Relaxed structures: In5Sn3

In In5Sn3, one In atom in 20 (site 1 of 3) was replaced by Si or Ag. All runs used one cell of 32 atoms, in which the atoms and the lattice relaxed.

In5Sn3 (P4/mmm), relaxed in r2SCAN:
{"group": "P4/mmm", "cell": {"a": 3.498, "c": 17.474}, "sites": [["In", "1a", 0, 0, 0], ["In", "2g", 0, 0, 0.2492], ["In", "2h", 0.5, 0.5, 0.376], ["Sn", "1b", 0, 0, 0.5], ["Sn", "2h", 0.5, 0.5, 0.1255]]}

In5Sn3 (P4/mmm), relaxed in PBEsol:
{"group": "P4/mmm", "cell": {"a": 3.474, "c": 17.188}, "sites": [["In", "1a", 0, 0, 0], ["In", "2g", 0, 0, 0.2497], ["In", "2h", 0.5, 0.5, 0.3756], ["Sn", "1b", 0, 0, 0.5], ["Sn", "2h", 0.5, 0.5, 0.1252]]}

Si substituting for In (site 1 of 3) in In5Sn3 (P4/mmm), 1 in 20, relaxed in r2SCAN:
{"group": "I4/mmm", "cell": {"a": 7.033, "c": 34.257}, "sites": [["In", "2b", 0, 0, 0.5], ["In", "4c", 0, 0.5, 0], ["In", "4e", 0, 0, 0.1281], ["In", "4e", 0, 0, 0.3826], ["In", "8g", 0, 0.5, 0.1236], ["In", "16m", 0.2404, 0.2404, 0.3127], ["Si", "2a", 0, 0, 0], ["Sn", "4d", 0, 0.5, 0.25], ["Sn", "4e", 0, 0, 0.2464], ["Sn", "16m", 0.2318, 0.2318, 0.0599]]}

Si substituting for In (site 1 of 3) in In5Sn3 (P4/mmm), 1 in 20, relaxed in PBEsol:
{"group": "I4/mmm", "cell": {"a": 6.957, "c": 33.878}, "sites": [["In", "2b", 0, 0, 0.5], ["In", "4c", 0, 0.5, 0], ["In", "4e", 0, 0, 0.1275], ["In", "4e", 0, 0, 0.3807], ["In", "8g", 0, 0.5, 0.1238], ["In", "16m", 0.2425, 0.2425, 0.3129], ["Si", "2a", 0, 0, 0], ["Sn", "4d", 0, 0.5, 0.25], ["Sn", "4e", 0, 0, 0.2471], ["Sn", "16m", 0.2367, 0.2367, 0.0599]]}

Ag substituting for In (site 1 of 3) in In5Sn3 (P4/mmm), 1 in 20, relaxed in r2SCAN:
{"group": "I4/mmm", "cell": {"a": 7.005, "c": 34.53}, "sites": [["Ag", "2a", 0, 0, 0], ["In", "2b", 0, 0, 0.5], ["In", "4c", 0, 0.5, 0], ["In", "4e", 0, 0, 0.1283], ["In", "4e", 0, 0, 0.3822], ["In", "8g", 0, 0.5, 0.1228], ["In", "16m", 0.2418, 0.2418, 0.3127], ["Sn", "4d", 0, 0.5, 0.25], ["Sn", "4e", 0, 0, 0.2469], ["Sn", "16m", 0.2336, 0.2336, 0.0605]]}

Ag substituting for In (site 1 of 3) in In5Sn3 (P4/mmm), 1 in 20, relaxed in PBEsol:
{"group": "I4/mmm", "cell": {"a": 6.939, "c": 34.08}, "sites": [["Ag", "2a", 0, 0, 0], ["In", "2b", 0, 0, 0.5], ["In", "4c", 0, 0.5, 0], ["In", "4e", 0, 0, 0.1275], ["In", "4e", 0, 0, 0.3809], ["In", "8g", 0, 0.5, 0.1228], ["In", "16m", 0.2432, 0.2432, 0.3131], ["Sn", "4d", 0, 0.5, 0.25], ["Sn", "4e", 0, 0, 0.2473], ["Sn", "16m", 0.2369, 0.2369, 0.0601]]}
